Crystal record: CrCu4 (I4/m)

This crystal was built from CrRh4 (I4/m) by replacing Rh by Cu.

Method
We optimised the atoms and lattice with plane-wave r2SCAN in VASP, keeping the symmetry. We then ran PBEsol+SOC (VASP) on the result. For comparison we relaxed it with PBEsol (VASP) and the machine-learned potential MACE-MPA-0.

Computing times, on virtual CPUs of a shared Intel Xeon server
Method | k-points | One run
r2SCAN (VASP) | 11×11×11 | not given
r2SCAN (GPAW) | 11×11×11 | 3.8 min on 8 CPUs
PBEsol (VASP) | 11×11×11 | not given
PBEsol+SOC (VASP) | 11×11×11 | not given
MACE-MPA-0 | n/a | under 1 s on 1 CPU
PBEsol+DMFT (w2dynamics) | 12×12×12 | not given
One run is the wall time to compute the 5-atom cell from scratch, at fixed geometry with those k-points, plus any analysis of its bands, orbitals and charges, which differs between methods. DMFT's k-points and times are for primitive cells, which can have fewer atoms, and one run covers its bands and all the iterations of its loop.

r2SCAN tends to overstate a metal's moments. The density of states is a broadened average over interpolated bands, and can be 20% or more from the value at the Fermi level itself. The spins were started parallel, and another order may lie lower.

Properties
Property | r2SCAN | PBEsol | PBEsol+SOC | MACE-MPA-0
Formation energy (eV/atom) | 0.121 | 0.199 | n/a | 0.181
Spin moment per atom (μB) | 0.74 | 0.63 | 0.66 | n/a
Volume per atom (Å³) | 12.21 | 11.80 | n/a | 12.67
Bulk modulus (GPa) | n/a | n/a | n/a | 124
Density of states at E_F (states/eV per atom) | 0.42 | 0.59 | 0.56 | n/a

It has no band gap in r2SCAN, and the states at the Fermi level are mainly Cr d and Cu d. Dynamical mean-field theory (PBEsol+DMFT in w2dynamics; U = 4.5 eV and J = 0.7 eV on Cr d) describes the paramagnet at 600 K. Such results depend on U and J. The paramagnet is a bad metal, in which d electrons of Cr scatter too strongly to form quasiparticles, so it has no mass enhancement. It has unscreened d moments of up to 4.0 μB.

Stability
At 0 K, MACE-MPA-0 finds no imaginary vibration in a supercell of 40 atoms. In r2SCAN it is unstable against its elements.

Structure
The crystal is tetragonal (I4/m). Its primitive cell in POSCAR format:
CrCu4
1.0
-2.8919 2.8919 -1.8254
2.8919 -2.8919 -1.8254
-2.8919 -2.8919 1.8254
Cr Cu
1 4
Direct
0 0 0
0.1962 0.4033 0.5995
0.8038 0.5967 0.4005
0.5967 0.1962 0.7929
0.4033 0.8038 0.2071